Orthorhombic Hf8Zr4Al3Ga from first principles

Hf8Zr4Al3Ga was modelled from Hf2ZrAl (Pmm2; itself made from HfZr by substitution) by replacing 25% of the Al by Ga in an ordered pattern.

Method
VASP relaxed the cell in r2SCAN, with PBE PAW potentials (Al, Ga_d, Zr_sv, Hf_pv), a 450 eV cutoff, Gaussian smearing of 0.1 eV. A copy was also relaxed with LDA (VASP) and the machine-learned potential PET-OMat-S.

Computing times, on virtual CPUs of a shared server
Method | k-points | One run
r2SCAN (VASP) | 5×5×5 | not given
r2SCAN (GPAW) | 5×5×5 | 53 min on 8 CPUs
LDA (VASP) | 5×5×5 | not given
PET-OMat-S | n/a | under 1 s on 1 CPU
One run is the wall time to compute the 16-atom cell from scratch, at fixed geometry with those k-points, plus any analysis of its bands, orbitals and charges, which differs between methods.

The density of states is a broadened average over interpolated bands, and can be 20% or more from the value at the Fermi level itself.

Properties
Method | Formation energy (eV/atom) | Volume per atom (Å³) | Density of states within 0.4 eV of E_F (states/eV per atom)
r2SCAN | −0.159 | 20.78 | 0.86
LDA | −0.174 | 19.61 | 0.91
PET-OMat-S | −0.143 | 21.01 | n/a

It has no band gap in r2SCAN, and the states at the Fermi level are mainly Hf d and Zr d.

Stability
At 0 K, PET-OMat-S finds it unstable against strain.

Structure
The crystal is orthorhombic (Fmm2). Its primitive cell in extended XYZ format, in Å:
16
Lattice="0 -4.9648 -5.317 0 4.9648 -5.317 6.2987 4.9648 0" pbc="T T T"
Ga 1.575 0 -2.626
Al 4.766 4.965 -7.932
Al 1.575 0 -7.921
Al 4.682 4.965 -2.614
Zr 6.295 4.965 -5.201
Zr 3.153 0 -5.201
Zr 0.01 0 -10.54
Zr 3.139 4.965 -5.223
Hf 1.575 -2.483 -4.457
Hf 4.724 7.447 -4.467
Hf 1.575 2.483 -4.457
Hf 4.724 2.482 -4.467
Hf 0.004 2.498 -7.207
Hf 3.146 2.498 -7.207
Hf 0.004 -2.498 -7.207
Hf 3.146 2.467 -1.89